Relaxed structures: Mo2Ag2CuAl3

In Mo2Ag2CuAl3, every Cu atom was replaced by Co or Ni. Each began in the structure of Mo2Ag2CuAl3, and the atoms and the lattice relaxed within its symmetry.

Mo2Ag2CuAl3 (P4mm), relaxed in BEEF-vdW (VASP):
{"group": "P4mm", "cell": {"a": 3.85, "c": 8.472}, "sites": [["Ag", "2c", 0, 0.5, 0.7429], ["Al", "1b", 0.5, 0.5, 0.0055], ["Al", "2c", 0, 0.5, 0.2602], ["Cu", "1a", 0, 0, 0.4946], ["Mo", "1a", 0, 0, 0.0106], ["Mo", "1b", 0.5, 0.5, 0.4832]]}

Mo2Ag2CuAl3 (P4mm), relaxed in HISS (our DFT code):
{"group": "P4mm", "cell": {"a": 3.808, "c": 8.324}, "sites": [["Ag", "2c", 0, 0.5, 0.7413], ["Al", "1b", 0.5, 0.5, 0.0065], ["Al", "2c", 0, 0.5, 0.2611], ["Cu", "1a", 0, 0, 0.4978], ["Mo", "1a", 0, 0, 0.007], ["Mo", "1b", 0.5, 0.5, 0.4839]]}

Mo2Ag2CoAl3 (P4mm), spin-polarized, relaxed in PBEsol (our DFT code):
{"group": "P4mm", "cell": {"a": 3.749, "c": 8.396}, "sites": [["Ag", "2c", 0, 0.5, 0.7429], ["Al", "1b", 0.5, 0.5, 0.9942], ["Al", "2c", 0, 0.5, 0.2613], ["Co", "1a", 0, 0, 0.4929], ["Mo", "1a", 0, 0, 0.0142], ["Mo", "1b", 0.5, 0.5, 0.4905]]}

Mo2Ag2CoAl3 (P4mm), spin-polarized, relaxed in HSE06 (our DFT code) (doubtful):
{"group": "P4mm", "cell": {"a": 3.77, "c": 8.625}, "sites": [["Ag", "2c", 0, 0.5, 0.7456], ["Al", "1b", 0.5, 0.5, 0.9942], ["Al", "2c", 0, 0.5, 0.2563], ["Co", "1a", 0, 0, 0.499], ["Mo", "1a", 0, 0, 0.0208], ["Mo", "1b", 0.5, 0.5, 0.4822]]}

Mo2Ag2CoAl3 (P4mm), spin-polarized, relaxed in HISS (our DFT code) (doubtful):
{"group": "P4mm", "cell": {"a": 3.759, "c": 8.77}, "sites": [["Ag", "2c", 0, 0.5, 0.745], ["Al", "1b", 0.5, 0.5, 0.991], ["Al", "2c", 0, 0.5, 0.2581], ["Co", "1a", 0, 0, 0.4983], ["Mo", "1a", 0, 0, 0.0259], ["Mo", "1b", 0.5, 0.5, 0.4786]]}

Mo2Ag2NiAl3 (P4mm), spin-polarized, relaxed in PBEsol (our DFT code):
{"group": "P4mm", "cell": {"a": 3.762, "c": 8.351}, "sites": [["Ag", "2c", 0, 0.5, 0.7426], ["Al", "1b", 0.5, 0.5, 0.997], ["Al", "2c", 0, 0.5, 0.2626], ["Mo", "1a", 0, 0, 0.0116], ["Mo", "1b", 0.5, 0.5, 0.4916], ["Ni", "1a", 0, 0, 0.4894]]}

Mo2Ag2NiAl3 (P4mm), spin-polarized, relaxed in BEEF-vdW (VASP):
{"group": "P4mm", "cell": {"a": 3.814, "c": 8.535}, "sites": [["Ag", "2c", 0, 0.5, 0.7436], ["Al", "1b", 0.5, 0.5, 0.0036], ["Al", "2c", 0, 0.5, 0.2612], ["Mo", "1a", 0, 0, 0.0165], ["Mo", "1b", 0.5, 0.5, 0.4881], ["Ni", "1a", 0, 0, 0.4823]]}

Mo2Ag2NiAl3 (P4mm), spin-polarized, relaxed in HSE06 (our DFT code):
{"group": "P4mm", "cell": {"a": 3.769, "c": 8.486}, "sites": [["Ag", "2c", 0, 0.5, 0.744], ["Al", "1b", 0.5, 0.5, 0.9986], ["Al", "2c", 0, 0.5, 0.2602], ["Mo", "1a", 0, 0, 0.0179], ["Mo", "1b", 0.5, 0.5, 0.4892], ["Ni", "1a", 0, 0, 0.4858]]}

Mo2Ag2NiAl3 (P4mm), spin-polarized, relaxed in HISS (our DFT code) (doubtful):
{"group": "P4mm", "cell": {"a": 3.758, "c": 8.622}, "sites": [["Ag", "2c", 0, 0.5, 0.7448], ["Al", "1b", 0.5, 0.5, 0.9961], ["Al", "2c", 0, 0.5, 0.256], ["Mo", "1a", 0, 0, 0.0232], ["Mo", "1b", 0.5, 0.5, 0.4848], ["Ni", "1a", 0, 0, 0.4941]]}
